Relaxed structures: La2NBi

In La2NBi, every La atom was replaced by Y, In, Ce or Lu. Each began in the structure of La2NBi, and the atoms and the lattice relaxed within its symmetry.

La2NBi (P4/nmm), relaxed in LDA (VASP):
{"group": "P4/nmm", "origin": 2, "cell": {"a": 4.73, "c": 9.344}, "sites": [["Bi", "2c", 0.25, 0.25, 0.2991], ["La", "2a", 0.25, 0.75, 0], ["La", "2c", 0.25, 0.25, 0.6715], ["N", "2c", 0.25, 0.25, 0.9106]]}

La2NBi (P4/nmm), relaxed in HSE06 (our DFT code):
{"group": "P4/nmm", "origin": 2, "cell": {"a": 4.818, "c": 9.538}, "sites": [["Bi", "2c", 0.25, 0.25, 0.3006], ["La", "2a", 0.25, 0.75, 0], ["La", "2c", 0.25, 0.25, 0.676], ["N", "2c", 0.25, 0.25, 0.913]]}

Y2NBi (P4/nmm), relaxed in HSE06 (our DFT code):
{"group": "P4/nmm", "origin": 2, "cell": {"a": 4.537, "c": 9.035}, "sites": [["Bi", "2c", 0.25, 0.25, 0.3129], ["N", "2c", 0.25, 0.25, 0.9238], ["Y", "2a", 0.25, 0.75, 0], ["Y", "2c", 0.25, 0.25, 0.6803]]}

In2NBi (P4/nmm), unstable to distortion according to a learned potential, relaxed in HSE06 (our DFT code):
{"group": "P4/nmm", "origin": 2, "cell": {"a": 4.429, "c": 8.829}, "sites": [["Bi", "2c", 0.25, 0.25, 0.3394], ["In", "2a", 0.25, 0.75, 0], ["In", "2c", 0.25, 0.25, 0.6797], ["N", "2c", 0.25, 0.25, 0.9375]]}

Ce2NBi (P4/nmm), spin-polarized, relaxed in PBEsol (our DFT code):
{"group": "P4/nmm", "origin": 2, "cell": {"a": 4.611, "c": 9.072}, "sites": [["Bi", "2c", 0.25, 0.25, 0.2983], ["Ce", "2a", 0.25, 0.75, 0], ["Ce", "2c", 0.25, 0.25, 0.6681], ["N", "2c", 0.25, 0.25, 0.9095]]}

Ce2NBi (P4/nmm), spin-polarized, relaxed in r2SCAN (our DFT code):
{"group": "P4/nmm", "origin": 2, "cell": {"a": 4.721, "c": 9.384}, "sites": [["Bi", "2c", 0.25, 0.25, 0.3007], ["Ce", "2a", 0.25, 0.75, 0], ["Ce", "2c", 0.25, 0.25, 0.6744], ["N", "2c", 0.25, 0.25, 0.9138]]}

Ce2NBi (P4/nmm), spin-polarized, relaxed in HSE06 (our DFT code):
{"group": "P4/nmm", "origin": 2, "cell": {"a": 4.697, "c": 9.389}, "sites": [["Bi", "2c", 0.25, 0.25, 0.2996], ["Ce", "2a", 0.25, 0.75, 0], ["Ce", "2c", 0.25, 0.25, 0.6761], ["N", "2c", 0.25, 0.25, 0.9161]]}

Lu2NBi (P4/nmm), relaxed in LDA (VASP):
{"group": "P4/nmm", "origin": 2, "cell": {"a": 4.363, "c": 8.67}, "sites": [["Bi", "2c", 0.25, 0.25, 0.3161], ["Lu", "2a", 0.25, 0.75, 0], ["Lu", "2c", 0.25, 0.25, 0.6814], ["N", "2c", 0.25, 0.25, 0.9268]]}

Lu2NBi (P4/nmm), held on the lattice of La2NBi, relaxed in PBEsol (our DFT code):
{"group": "P4/nmm", "origin": 2, "cell": {"a": 4.771, "c": 9.416}, "sites": [["Bi", "2c", 0.25, 0.25, 0.3089], ["Lu", "2a", 0.25, 0.75, 0], ["Lu", "2c", 0.25, 0.25, 0.7098], ["N", "2c", 0.25, 0.25, 0.9359]]}

Lu2NBi (P4/nmm), held on the lattice of La2NBi, relaxed in r2SCAN (our DFT code):
{"group": "P4/nmm", "origin": 2, "cell": {"a": 4.833, "c": 9.56}, "sites": [["Bi", "2c", 0.25, 0.25, 0.3083], ["Lu", "2a", 0.25, 0.75, 0], ["Lu", "2c", 0.25, 0.25, 0.712], ["N", "2c", 0.25, 0.25, 0.9346]]}

Lu2NBi (P4/nmm), held on the lattice of La2NBi, relaxed in HSE06 (our DFT code):
{"group": "P4/nmm", "origin": 2, "cell": {"a": 4.819, "c": 9.539}, "sites": [["Bi", "2c", 0.25, 0.25, 0.31], ["Lu", "2a", 0.25, 0.75, 0], ["Lu", "2c", 0.25, 0.25, 0.7087], ["N", "2c", 0.25, 0.25, 0.9334]]}
